Magnetic moments of Ni6CuO8 (Fm-3m)

The starting structure is that of Ni6MnO8 (Fm-3m), with Mn replaced by Cu.

Method
VASP relaxed the atoms and the lattice in PBE+U, with PBE PAW potentials (O, Ni_pv, Cu), a 520 eV cutoff, Gaussian smearing of 0.05 eV, U = 6.2 eV on Ni d and 5×5×5 k-points along the computed cell's own vectors. r2SCAN was run once at that geometry, with no U, from the same starting spins. The spins are collinear and spin–orbit coupling is left out, so no moment has an orbital part. An atom's moment is the part within a sphere round it, so the atoms' moments needn't add up to the cell's. In a test, such moments on V to Ni lay typically 0.2 to 0.4 μB from measured ordered moments. In a test, a search of spin orders like the one below ended with antiparallel spins for three in four known antiferromagnets, and with parallel ones for seven in eight ferromagnets.

Computing times, on virtual CPUs of a shared server
Method | k-points | Work | Runs | Total CPU time
PBE+U (VASP) | 5×5×5 | 1 cell of 15 atoms, relaxed | 14 | 6.3 h
r2SCAN (VASP) | 5×5×5 | 1 cell of 15 atoms, fixed geometry | 1 | 30 min
A total includes any relaxation, mostly from another method's geometry, and further runs for band edges, spin states, other properties or references, whose cells and meshes can differ.

In a metal, r2SCAN tends to overstate moments. The PBE+U formation energy is against the pure elements, each relaxed by the same method but with no U on Ni. It includes the fitted corrections of Wang et al. (2021) that the Materials Project uses: −0.687 eV for each O and −2.541 eV for each Ni. In a test on known compounds, such values lay typically 0.05 eV per atom from measured enthalpies, and over 0.18 in one case of ten. It doesn't show whether the crystal is stable against other compounds.

Structure
The crystal is cubic (Fm-3m). Its 15-atom cell in POSCAR format:
Ni6CuO8
1.0
0 4.1895 4.1895
4.1895 0 4.1895
4.1895 4.1895 0
O Ni Cu
8 6 1
Direct
0.767 0.767 0.233
0.767 0.233 0.767
0.233 0.767 0.233
0.767 0.233 0.233
0.233 0.767 0.767
0.233 0.233 0.767
0.25 0.25 0.25
0.75 0.75 0.75
0 0 0.5
0 0.5 0
0.5 0 0.5
0.5 0 0
0 0.5 0.5
0.5 0.5 0
0 0 0

Spin moments in μB, in the same order of atoms:
PBE+U: 0.03 0.03 0.03 0.03 0.03 0.03 0.00 0.00 1.75 1.75 −1.75 1.75 −1.75 −1.75 0.17
r2SCAN: 0.07 0.07 0.07 0.07 0.07 0.07 0.00 0.00 1.57 1.57 −1.62 1.57 −1.62 −1.62 0.62

Results
Property | Method and value
Net spin moment of the 15-atom cell | PBE+U gives 0.41 μB, r2SCAN gives 1.00 μB
Formation energy | PBE+U gives −1.127 eV/atom
Volume | PBE+U gives 9.80 Å³ per atom

In PBE+U the state given has antiparallel spins that don't cancel, and no gap or one of under 0.1 eV. Its spins started with sizes of 1 μB on Ni and 1 μB on Cu. The crystal was first relaxed from a start with parallel spins, and two other patterns of signs were then tried at that geometry. The lower lay 62 meV per atom of Cu or Ni below the first state, so it was relaxed in its turn and is the one given. The first had parallel spins, with a net moment of 13.00 μB for this cell. An order that wasn't tried may lie lower. The relaxation kept the symmetry of the atoms and their starting spins. Any distortions of under 0.02 Å were then averaged out. r2SCAN reached another spin state than PBE+U did.